Relaxed structures: Pb5S3Se2

In Pb5S3Se2, every Pb atom was replaced by Cd, Sn or Hg. Each began in the structure of Pb5S3Se2, and the atoms and the lattice relaxed within its symmetry.

Cd5S3Se2 (R-3m), relaxed in PBEsol (VASP):
{"group": "R-3m", "cell": {"a": 3.882, "c": 47.749}, "sites": [["Cd", "3a", 0, 0, 0], ["Cd", "6c", 0, 0, 0.1988], ["Cd", "6c", 0, 0, 0.4035], ["S", "3b", 0, 0, 0.5], ["S", "6c", 0, 0, 0.1022], ["Se", "6c", 0, 0, 0.2984]]}

Hg5S3Se2 (R-3m), held on the lattice of Pb5S3Se2, relaxed in PBEsol (VASP):
{"group": "R-3m", "cell": {"a": 4.23, "c": 51.793}, "sites": [["Hg", "3a", 0, 0, 0], ["Hg", "6c", 0, 0, 0.1973], ["Hg", "6c", 0, 0, 0.4058], ["S", "3b", 0, 0, 0.5], ["S", "6c", 0, 0, 0.0995], ["Se", "6c", 0, 0, 0.3008]]}
